Relaxed structures: MgYCo4

In MgYCo4, every Co atom was replaced by Fe, Cu, Ir or Au. Each began in the structure of MgYCo4, and the atoms and the lattice relaxed within its symmetry.

MgYCo4 (F-43m), spin-polarized, relaxed in BEEF-vdW (VASP):
{"group": "F-43m", "cell": {"a": 7.046}, "sites": [["Co", "16e", 0.1246, 0.1246, 0.6246], ["Mg", "4c", 0.25, 0.25, 0.25], ["Y", "4a", 0, 0, 0]]}

MgYCo4 (F-43m), spin-polarized, relaxed in rVV10 (VASP):
{"group": "F-43m", "cell": {"a": 7.041}, "sites": [["Co", "16e", 0.1245, 0.1245, 0.6245], ["Mg", "4c", 0.25, 0.25, 0.25], ["Y", "4a", 0, 0, 0]]}

MgYCo4 (F-43m), spin-polarized, relaxed in r2SCAN+rVV10 (our DFT code):
{"group": "F-43m", "cell": {"a": 6.995}, "sites": [["Co", "16e", 0.125, 0.125, 0.625], ["Mg", "4c", 0.25, 0.25, 0.25], ["Y", "4a", 0, 0, 0]]}

MgYCo4 (F-43m), spin-polarized, relaxed in HSE06 (our DFT code):
{"group": "F-43m", "cell": {"a": 7.182}, "sites": [["Co", "16e", 0.1286, 0.1286, 0.6286], ["Mg", "4c", 0.25, 0.25, 0.25], ["Y", "4a", 0, 0, 0]]}

MgYCo4 (F-43m), spin-polarized, relaxed in HSE12s (our DFT code) (doubtful):
{"group": "F-43m", "cell": {"a": 7.455}, "sites": [["Co", "16e", 0.1302, 0.1302, 0.6302], ["Mg", "4c", 0.25, 0.25, 0.25], ["Y", "4a", 0, 0, 0]]}

MgYFe4 (F-43m), spin-polarized, relaxed in PBEsol (our DFT code):
{"group": "F-43m", "cell": {"a": 6.97}, "sites": [["Fe", "16e", 0.1242, 0.1242, 0.6242], ["Mg", "4c", 0.25, 0.25, 0.25], ["Y", "4a", 0, 0, 0]]}

MgYFe4 (F-43m), spin-polarized, relaxed in rVV10 (VASP):
{"group": "F-43m", "cell": {"a": 7.13}, "sites": [["Fe", "16e", 0.1244, 0.1244, 0.6244], ["Mg", "4c", 0.25, 0.25, 0.25], ["Y", "4a", 0, 0, 0]]}

MgYFe4 (F-43m), spin-polarized, relaxed in r2SCAN+rVV10 (our DFT code):
{"group": "F-43m", "cell": {"a": 7.197}, "sites": [["Fe", "16e", 0.1254, 0.1254, 0.6254], ["Mg", "4c", 0.25, 0.25, 0.25], ["Y", "4a", 0, 0, 0]]}

MgYFe4 (F-43m), spin-polarized, relaxed in HSE06 (our DFT code):
{"group": "F-43m", "cell": {"a": 7.381}, "sites": [["Fe", "16e", 0.1246, 0.1246, 0.6246], ["Mg", "4c", 0.25, 0.25, 0.25], ["Y", "4a", 0, 0, 0]]}

MgYFe4 (F-43m), spin-polarized, relaxed in HSE12s (our DFT code) (doubtful):
{"group": "F-43m", "cell": {"a": 7.614}, "sites": [["Fe", "16e", 0.1237, 0.1237, 0.6237], ["Mg", "4c", 0.25, 0.25, 0.25], ["Y", "4a", 0, 0, 0]]}

MgYCu4 (F-43m), relaxed in rVV10 (VASP):
{"group": "F-43m", "cell": {"a": 7.269}, "sites": [["Cu", "16e", 0.1238, 0.1238, 0.6238], ["Mg", "4c", 0.25, 0.25, 0.25], ["Y", "4a", 0, 0, 0]]}

MgYCu4 (F-43m), relaxed in HSE12s (our DFT code):
{"group": "F-43m", "cell": {"a": 7.289}, "sites": [["Cu", "16e", 0.1236, 0.1236, 0.6236], ["Mg", "4c", 0.25, 0.25, 0.25], ["Y", "4a", 0, 0, 0]]}

MgYIr4 (F-43m), relaxed in r2SCAN+rVV10 (our DFT code):
{"group": "F-43m", "cell": {"a": 7.413}, "sites": [["Ir", "16e", 0.1246, 0.1246, 0.6246], ["Mg", "4c", 0.25, 0.25, 0.25], ["Y", "4a", 0, 0, 0]]}

MgYAu4 (F-43m), unstable to distortion according to a learned potential, relaxed in PBEsol (our DFT code):
{"group": "F-43m", "cell": {"a": 7.759}, "sites": [["Au", "16e", 0.1246, 0.1246, 0.6246], ["Mg", "4c", 0.25, 0.25, 0.25], ["Y", "4a", 0, 0, 0]]}

MgYAu4 (F-43m), unstable to distortion according to a learned potential, relaxed in BEEF-vdW (VASP):
{"group": "F-43m", "cell": {"a": 7.952}, "sites": [["Au", "16e", 0.1246, 0.1246, 0.6246], ["Mg", "4c", 0.25, 0.25, 0.25], ["Y", "4a", 0, 0, 0]]}

MgYAu4 (F-43m), unstable to distortion according to a learned potential, relaxed in rVV10 (VASP):
{"group": "F-43m", "cell": {"a": 7.961}, "sites": [["Au", "16e", 0.1246, 0.1246, 0.6246], ["Mg", "4c", 0.25, 0.25, 0.25], ["Y", "4a", 0, 0, 0]]}

MgYAu4 (F-43m), unstable to distortion according to a learned potential, relaxed in r2SCAN+rVV10 (our DFT code):
{"group": "F-43m", "cell": {"a": 7.785}, "sites": [["Au", "16e", 0.1246, 0.1246, 0.6246], ["Mg", "4c", 0.25, 0.25, 0.25], ["Y", "4a", 0, 0, 0]]}

MgYAu4 (F-43m), unstable to distortion according to a learned potential, relaxed in HSE06 (our DFT code):
{"group": "F-43m", "cell": {"a": 7.841}, "sites": [["Au", "16e", 0.1245, 0.1245, 0.6245], ["Mg", "4c", 0.25, 0.25, 0.25], ["Y", "4a", 0, 0, 0]]}

MgYAu4 (F-43m), unstable to distortion according to a learned potential, relaxed in HSE12s (our DFT code):
{"group": "F-43m", "cell": {"a": 7.85}, "sites": [["Au", "16e", 0.1245, 0.1245, 0.6245], ["Mg", "4c", 0.25, 0.25, 0.25], ["Y", "4a", 0, 0, 0]]}

MgYCu4 (F-43m), held on the lattice of MgYCo4, relaxed in r2SCAN (our DFT code):
{"group": "F-43m", "cell": {"a": 7.018}, "sites": [["Cu", "16e", 0.1237, 0.1237, 0.6237], ["Mg", "4c", 0.25, 0.25, 0.25], ["Y", "4a", 0, 0, 0]]}

MgYCu4 (F-43m), held on the lattice of MgYCo4, relaxed in PBEsol (our DFT code):
{"group": "F-43m", "cell": {"a": 6.914}, "sites": [["Cu", "16e", 0.1239, 0.1239, 0.6239], ["Mg", "4c", 0.25, 0.25, 0.25], ["Y", "4a", 0, 0, 0]]}

MgYCu4 (F-43m), held on the lattice of MgYCo4, relaxed in rVV10 (VASP):
{"group": "F-43m", "cell": {"a": 7.041}, "sites": [["Cu", "16e", 0.1239, 0.1239, 0.6239], ["Mg", "4c", 0.25, 0.25, 0.25], ["Y", "4a", 0, 0, 0]]}

MgYCu4 (F-43m), held on the lattice of MgYCo4, relaxed in r2SCAN+rVV10 (our DFT code):
{"group": "F-43m", "cell": {"a": 6.994}, "sites": [["Cu", "16e", 0.1237, 0.1237, 0.6237], ["Mg", "4c", 0.25, 0.25, 0.25], ["Y", "4a", 0, 0, 0]]}

MgYCu4 (F-43m), held on the lattice of MgYCo4, relaxed in HSE06 (our DFT code):
{"group": "F-43m", "cell": {"a": 7.187}, "sites": [["Cu", "16e", 0.1236, 0.1236, 0.6236], ["Mg", "4c", 0.25, 0.25, 0.25], ["Y", "4a", 0, 0, 0]]}

MgYCu4 (F-43m), held on the lattice of MgYCo4, relaxed in HSE12s (our DFT code):
{"group": "F-43m", "cell": {"a": 7.457}, "sites": [["Cu", "16e", 0.1237, 0.1237, 0.6237], ["Mg", "4c", 0.25, 0.25, 0.25], ["Y", "4a", 0, 0, 0]]}
